Crystal record: K9TiFe2F18 (P-3m1)

The starting structure is that of Cs2NaTiF6 (P-3m1), with the Ti on one of its sites replaced by Fe, Cs replaced by K, and Na replaced by K.

VASP relaxed the atoms and the lattice in PBE+U, with PBE PAW potentials (F, K_sv, Ti_pv, Fe_pv), a 520 eV cutoff, Gaussian smearing of 0.05 eV, U = 5.3 eV on Fe d and 4×4×2 k-points along the computed cell's own vectors. r2SCAN was run once at that geometry, with no U, from the same starting spins. The spins are collinear and spin–orbit coupling is left out, so no moment has an orbital part. An atom's moment is the part within a sphere round it, so the atoms' moments needn't add up to the cell's. In a test, such moments on V to Ni lay typically 0.2 to 0.4 μB from measured ordered moments. In a test, a search of spin orders like the one below ended with antiparallel spins for three in four known antiferromagnets, and with parallel ones for seven in eight ferromagnets.

Computing times, on virtual CPUs of a shared Intel Xeon server
Method | k-points | Work | Runs | Total CPU time
PBE+U (VASP) | 4×4×2 | 1 cell of 30 atoms, relaxed | 7 | 20 h
r2SCAN (VASP) | 4×4×2 | 1 cell of 30 atoms, fixed geometry | 1 | 3 h
A total includes any relaxation, mostly from another method's geometry, and further runs for band edges, spin states, other properties or references, whose cells and meshes can differ.

A machine-learned potential finds that the relaxed structure, once disturbed, distorts and gains about 42 meV per atom or more. The atoms moved far, or the cell changed much in shape, as it relaxed. So its bonds may not be those of the starting structure. In a metal, r2SCAN tends to overstate moments. The PBE+U formation energy is against the pure elements, each relaxed by the same method but with no U on Fe. It includes the fitted corrections of Wang et al. (2021) that the Materials Project uses: −0.462 eV for each F and −2.256 eV for each Fe. In a test on known compounds, such values lay typically 0.05 eV per atom from measured enthalpies, and over 0.18 in one case of ten. It doesn't show whether the crystal is stable against other compounds.

The crystal is trigonal, P-3m1 (No. 164), with a = 6.280 Å, c = 16.923 Å. These and the sites are of the conventional cell, and the computed one has 30 atoms.

Element | Site | Position | Spin moment in PBE+U (μB) | Spin moment in r2SCAN (μB)
F | 6i | 0.3543, 0.1772, 0.1042 | 0.06 | 0.08
F | 6i | 0.5112, 0.0224, 0.2391 | 0.04 | 0.05
F | 6i | 0.2802, 0.1401, 0.4342 | 0.00 | 0.00
K | 2d | 2/3, 1/3, 0.3546 | 0.00 | 0.00
K | 1a | 0, 0, 0 | 0.00 | 0.00
K | 2d | 1/3, 2/3, 0.1159 | 0.00 | 0.00
K | 2c | 0, 0, 0.2123 | 0.00 | 0.00
K | 2d | 1/3, 2/3, 0.3415 | 0.00 | 0.00
Ti | 1b | 0, 0, 1/2 | 0.00 | 0.03
Fe | 2d | 2/3, 1/3, 0.1651 | 4.14 | 4.03

Net spin moment of the 30-atom cell: PBE+U gives 9.00 μB, r2SCAN gives 9.08 μB
Formation energy: PBE+U gives −3.057 eV/atom
Volume: PBE+U gives 19.27 Å³ per atom

In PBE+U the state given has parallel spins, and no gap or one of under 0.1 eV. Its spins started with sizes of 0.6 μB on Ti and 5 μB on Fe. The crystal was first relaxed from a start with parallel spins, and one other pattern of signs was then tried at that geometry. The first state is the one given. The other had antiparallel spins that cancel, and lay within 1 meV per atom of Fe of it, above or below. So small a difference leaves the true order open. The relaxation kept the symmetry of the atoms and their starting spins. Any distortions of under 0.02 Å were then averaged out.